Relaxed structures: Nb2FePtSn2

Biaxial strain was applied to Nb2FePtSn2 in the (100) plane. Positive strain is tensile. The atoms and the rest of the lattice relaxed, so that the only stress is the imposed one.

Nb2FePtSn2 (I-42d), relaxed in r2SCANh:
{"group": "I-42d", "cell": {"a": 6.096, "c": 12.079}, "sites": [["Fe", "4a", 0, 0, 0], ["Nb", "8d", 0.2316, 0.75, 0.125], ["Pt", "4b", 0, 0, 0.5], ["Sn", "8d", 0.2396, 0.25, 0.125]]}

Nb2FePtSn2 (I-42d), -3% biaxial strain in the (100) plane, relaxed in HSE06:
{"group": "I2_12_12_1", "cell": {"a": 5.901, "b": 6.252, "c": 11.694}, "sites": [["Fe", "4c", 0, 0.25, 0.626], ["Nb", "4a", 0.2331, 0.5, 0.75], ["Nb", "4b", 0.25, 0.0221, 0.5], ["Pt", "4c", 0, 0.25, 0.1236], ["Sn", "4a", 0.2418, 0, 0.75], ["Sn", "4b", 0.25, 0.486, 0.5]]}

Nb2FePtSn2 (I-42d), -3% biaxial strain in the (100) plane, relaxed in PBEsol:
{"group": "I2_12_12_1", "cell": {"a": 5.9, "b": 6.262, "c": 11.685}, "sites": [["Fe", "4c", 0, 0.25, 0.6263], ["Nb", "4a", 0.2357, 0.5, 0.75], ["Nb", "4b", 0.25, 0.0195, 0.5], ["Pt", "4c", 0, 0.25, 0.1232], ["Sn", "4a", 0.2404, 0, 0.75], ["Sn", "4b", 0.25, 0.4835, 0.5]]}

Nb2FePtSn2 (I-42d), -3% biaxial strain in the (100) plane, relaxed in r2SCAN:
{"group": "I2_12_12_1", "cell": {"a": 5.934, "b": 6.29, "c": 11.756}, "sites": [["Fe", "4c", 0, 0.25, 0.6261], ["Nb", "4a", 0.2349, 0.5, 0.75], ["Nb", "4b", 0.25, 0.0203, 0.5], ["Pt", "4c", 0, 0.25, 0.1235], ["Sn", "4a", 0.2408, 0, 0.75], ["Sn", "4b", 0.25, 0.4849, 0.5]]}

Nb2FePtSn2 (I-42d), -3% biaxial strain in the (100) plane, relaxed in r2SCAN+rVV10:
{"group": "I2_12_12_1", "cell": {"a": 5.917, "b": 6.272, "c": 11.721}, "sites": [["Fe", "4c", 0, 0.25, 0.6261], ["Nb", "4a", 0.2349, 0.5, 0.75], ["Nb", "4b", 0.25, 0.0203, 0.5], ["Pt", "4c", 0, 0.25, 0.1234], ["Sn", "4a", 0.2409, 0, 0.75], ["Sn", "4b", 0.25, 0.4848, 0.5]]}

Nb2FePtSn2 (I-42d), -3% biaxial strain in the (100) plane, relaxed in r2SCANh:
{"group": "I2_12_12_1", "cell": {"a": 5.913, "b": 6.264, "c": 11.717}, "sites": [["Fe", "4c", 0, 0.25, 0.626], ["Nb", "4a", 0.2339, 0.5, 0.75], ["Nb", "4b", 0.25, 0.0213, 0.5], ["Pt", "4c", 0, 0.25, 0.1236], ["Sn", "4a", 0.2413, 0, 0.75], ["Sn", "4b", 0.25, 0.4856, 0.5]]}

Nb2FePtSn2 (I-42d), -1.5% biaxial strain in the (100) plane, relaxed in HSE06:
{"group": "I2_12_12_1", "cell": {"a": 5.993, "b": 6.164, "c": 11.875}, "sites": [["Fe", "4c", 0, 0.25, 0.6254], ["Nb", "4a", 0.2318, 0.5, 0.75], ["Nb", "4b", 0.25, 0.0207, 0.5], ["Pt", "4c", 0, 0.25, 0.1244], ["Sn", "4a", 0.2408, 0, 0.75], ["Sn", "4b", 0.25, 0.4882, 0.5]]}

Nb2FePtSn2 (I-42d), -1.5% biaxial strain in the (100) plane, relaxed in PBEsol:
{"group": "I2_12_12_1", "cell": {"a": 5.991, "b": 6.168, "c": 11.866}, "sites": [["Fe", "4c", 0, 0.25, 0.6256], ["Nb", "4a", 0.2346, 0.5, 0.75], ["Nb", "4b", 0.25, 0.0179, 0.5], ["Pt", "4c", 0, 0.25, 0.1242], ["Sn", "4a", 0.2391, 0, 0.75], ["Sn", "4b", 0.25, 0.4858, 0.5]]}

Nb2FePtSn2 (I-42d), -1.5% biaxial strain in the (100) plane, relaxed in r2SCAN:
{"group": "I2_12_12_1", "cell": {"a": 6.026, "b": 6.2, "c": 11.938}, "sites": [["Fe", "4c", 0, 0.25, 0.6255], ["Nb", "4a", 0.2337, 0.5, 0.75], ["Nb", "4b", 0.25, 0.0188, 0.5], ["Pt", "4c", 0, 0.25, 0.1243], ["Sn", "4a", 0.2398, 0, 0.75], ["Sn", "4b", 0.25, 0.487, 0.5]]}

Nb2FePtSn2 (I-42d), -1.5% biaxial strain in the (100) plane, relaxed in r2SCAN+rVV10:
{"group": "I2_12_12_1", "cell": {"a": 6.008, "b": 6.182, "c": 11.903}, "sites": [["Fe", "4c", 0, 0.25, 0.6255], ["Nb", "4a", 0.2338, 0.5, 0.75], ["Nb", "4b", 0.25, 0.0187, 0.5], ["Pt", "4c", 0, 0.25, 0.1243], ["Sn", "4a", 0.2398, 0, 0.75], ["Sn", "4b", 0.25, 0.487, 0.5]]}

Nb2FePtSn2 (I-42d), -1.5% biaxial strain in the (100) plane, relaxed in r2SCANh:
{"group": "I2_12_12_1", "cell": {"a": 6.004, "b": 6.176, "c": 11.898}, "sites": [["Fe", "4c", 0, 0.25, 0.6254], ["Nb", "4a", 0.2327, 0.5, 0.75], ["Nb", "4b", 0.25, 0.0198, 0.5], ["Pt", "4c", 0, 0.25, 0.1244], ["Sn", "4a", 0.2403, 0, 0.75], ["Sn", "4b", 0.25, 0.4877, 0.5]]}

Nb2FePtSn2 (I-42d), +1.5% biaxial strain in the (100) plane, relaxed in HSE06:
{"group": "I2_12_12_1", "cell": {"a": 6.011, "b": 6.175, "c": 12.237}, "sites": [["Fe", "4c", 0, 0.25, 0.6253], ["Nb", "4a", 0.2319, 0, 0.75], ["Nb", "4b", 0.25, 0.4794, 0.5], ["Pt", "4c", 0, 0.25, 0.1245], ["Sn", "4a", 0.2418, 0.5, 0.75], ["Sn", "4b", 0.25, 0.0105, 0.5]]}

Nb2FePtSn2 (I-42d), +1.5% biaxial strain in the (100) plane, relaxed in PBEsol:
{"group": "I2_12_12_1", "cell": {"a": 6.005, "b": 6.174, "c": 12.227}, "sites": [["Fe", "4c", 0, 0.25, 0.6254], ["Nb", "4a", 0.235, 0, 0.75], ["Nb", "4b", 0.25, 0.4826, 0.5], ["Pt", "4c", 0, 0.25, 0.1243], ["Sn", "4a", 0.2398, 0.5, 0.75], ["Sn", "4b", 0.25, 0.013, 0.5]]}

Nb2FePtSn2 (I-42d), +1.5% biaxial strain in the (100) plane, relaxed in r2SCAN:
{"group": "I2_12_12_1", "cell": {"a": 6.042, "b": 6.209, "c": 12.301}, "sites": [["Fe", "4c", 0, 0.25, 0.6253], ["Nb", "4a", 0.2341, 0, 0.75], ["Nb", "4b", 0.25, 0.4817, 0.5], ["Pt", "4c", 0, 0.25, 0.1245], ["Sn", "4a", 0.2405, 0.5, 0.75], ["Sn", "4b", 0.25, 0.0119, 0.5]]}

Nb2FePtSn2 (I-42d), +1.5% biaxial strain in the (100) plane, relaxed in r2SCAN+rVV10:
{"group": "I2_12_12_1", "cell": {"a": 6.024, "b": 6.191, "c": 12.265}, "sites": [["Fe", "4c", 0, 0.25, 0.6254], ["Nb", "4a", 0.2341, 0, 0.75], ["Nb", "4b", 0.25, 0.4817, 0.5], ["Pt", "4c", 0, 0.25, 0.1244], ["Sn", "4a", 0.2406, 0.5, 0.75], ["Sn", "4b", 0.25, 0.0119, 0.5]]}

Nb2FePtSn2 (I-42d), +1.5% biaxial strain in the (100) plane, relaxed in r2SCANh:
{"group": "I2_12_12_1", "cell": {"a": 6.023, "b": 6.187, "c": 12.261}, "sites": [["Fe", "4c", 0, 0.25, 0.6253], ["Nb", "4a", 0.233, 0, 0.75], ["Nb", "4b", 0.25, 0.4805, 0.5], ["Pt", "4c", 0, 0.25, 0.1245], ["Sn", "4a", 0.2412, 0.5, 0.75], ["Sn", "4b", 0.25, 0.0111, 0.5]]}

Nb2FePtSn2 (I-42d), +3% biaxial strain in the (100) plane, relaxed in HSE06:
{"group": "I2_12_12_1", "cell": {"a": 5.945, "b": 6.266, "c": 12.417}, "sites": [["Fe", "4c", 0, 0.25, 0.6254], ["Nb", "4a", 0.2332, 0, 0.75], ["Nb", "4b", 0.25, 0.4782, 0.5], ["Pt", "4c", 0, 0.25, 0.1242], ["Sn", "4a", 0.2431, 0.5, 0.75], ["Sn", "4b", 0.25, 0.0108, 0.5]]}

Nb2FePtSn2 (I-42d), +3% biaxial strain in the (100) plane, relaxed in PBEsol:
{"group": "I2_12_12_1", "cell": {"a": 5.935, "b": 6.265, "c": 12.408}, "sites": [["Fe", "4c", 0, 0.25, 0.6258], ["Nb", "4a", 0.2363, 0, 0.75], ["Nb", "4b", 0.25, 0.4817, 0.5], ["Pt", "4c", 0, 0.25, 0.1239], ["Sn", "4a", 0.2414, 0.5, 0.75], ["Sn", "4b", 0.25, 0.0138, 0.5]]}

Nb2FePtSn2 (I-42d), +3% biaxial strain in the (100) plane, relaxed in r2SCAN:
{"group": "I2_12_12_1", "cell": {"a": 5.974, "b": 6.301, "c": 12.483}, "sites": [["Fe", "4c", 0, 0.25, 0.6256], ["Nb", "4a", 0.2355, 0, 0.75], ["Nb", "4b", 0.25, 0.4807, 0.5], ["Pt", "4c", 0, 0.25, 0.1241], ["Sn", "4a", 0.2419, 0.5, 0.75], ["Sn", "4b", 0.25, 0.0125, 0.5]]}

Nb2FePtSn2 (I-42d), +3% biaxial strain in the (100) plane, relaxed in r2SCAN+rVV10:
{"group": "I2_12_12_1", "cell": {"a": 5.956, "b": 6.283, "c": 12.447}, "sites": [["Fe", "4c", 0, 0.25, 0.6256], ["Nb", "4a", 0.2355, 0, 0.75], ["Nb", "4b", 0.25, 0.4808, 0.5], ["Pt", "4c", 0, 0.25, 0.124], ["Sn", "4a", 0.242, 0.5, 0.75], ["Sn", "4b", 0.25, 0.0125, 0.5]]}

Nb2FePtSn2 (I-42d), +3% biaxial strain in the (100) plane, relaxed in r2SCANh:
{"group": "I2_12_12_1", "cell": {"a": 5.956, "b": 6.279, "c": 12.442}, "sites": [["Fe", "4c", 0, 0.25, 0.6254], ["Nb", "4a", 0.2344, 0, 0.75], ["Nb", "4b", 0.25, 0.4794, 0.5], ["Pt", "4c", 0, 0.25, 0.1242], ["Sn", "4a", 0.2425, 0.5, 0.75], ["Sn", "4b", 0.25, 0.0115, 0.5]]}

Nb2FePtSn2 (I-42d), +3% biaxial strain in the (100) plane, other dimensions held, relaxed in HSE06:
{"group": "I2_12_12_1", "cell": {"a": 6.084, "b": 6.266, "c": 12.417}, "sites": [["Fe", "4c", 0, 0.25, 0.6251], ["Nb", "4a", 0.232, 0, 0.75], ["Nb", "4b", 0.25, 0.479, 0.5], ["Pt", "4c", 0, 0.25, 0.1246], ["Sn", "4a", 0.242, 0.5, 0.75], ["Sn", "4b", 0.25, 0.01, 0.5]]}

Nb2FePtSn2 (I-42d), +3% biaxial strain in the (100) plane, other dimensions held, relaxed in PBEsol:
{"group": "I2_12_12_1", "cell": {"a": 6.083, "b": 6.265, "c": 12.408}, "sites": [["Fe", "4c", 0, 0.25, 0.6253], ["Nb", "4a", 0.2353, 0, 0.75], ["Nb", "4b", 0.25, 0.4827, 0.5], ["Pt", "4c", 0, 0.25, 0.1244], ["Sn", "4a", 0.2397, 0.5, 0.75], ["Sn", "4b", 0.25, 0.0129, 0.5]]}

Nb2FePtSn2 (I-42d), +3% biaxial strain in the (100) plane, other dimensions held, relaxed in r2SCAN:
{"group": "I2_12_12_1", "cell": {"a": 6.118, "b": 6.301, "c": 12.483}, "sites": [["Fe", "4c", 0, 0.25, 0.6252], ["Nb", "4a", 0.2344, 0, 0.75], ["Nb", "4b", 0.25, 0.4816, 0.5], ["Pt", "4c", 0, 0.25, 0.1246], ["Sn", "4a", 0.2405, 0.5, 0.75], ["Sn", "4b", 0.25, 0.0118, 0.5]]}

Nb2FePtSn2 (I-42d), +3% biaxial strain in the (100) plane, other dimensions held, relaxed in r2SCAN+rVV10:
{"group": "I2_12_12_1", "cell": {"a": 6.1, "b": 6.283, "c": 12.447}, "sites": [["Fe", "4c", 0, 0.25, 0.6253], ["Nb", "4a", 0.2344, 0, 0.75], ["Nb", "4b", 0.25, 0.4817, 0.5], ["Pt", "4c", 0, 0.25, 0.1245], ["Sn", "4a", 0.2406, 0.5, 0.75], ["Sn", "4b", 0.25, 0.0118, 0.5]]}

Nb2FePtSn2 (I-42d), +3% biaxial strain in the (100) plane, other dimensions held, relaxed in r2SCANh:
{"group": "I2_12_12_1", "cell": {"a": 6.096, "b": 6.279, "c": 12.442}, "sites": [["Fe", "4c", 0, 0.25, 0.6252], ["Nb", "4a", 0.2332, 0, 0.75], ["Nb", "4b", 0.25, 0.4803, 0.5], ["Pt", "4c", 0, 0.25, 0.1246], ["Sn", "4a", 0.2413, 0.5, 0.75], ["Sn", "4b", 0.25, 0.0108, 0.5]]}
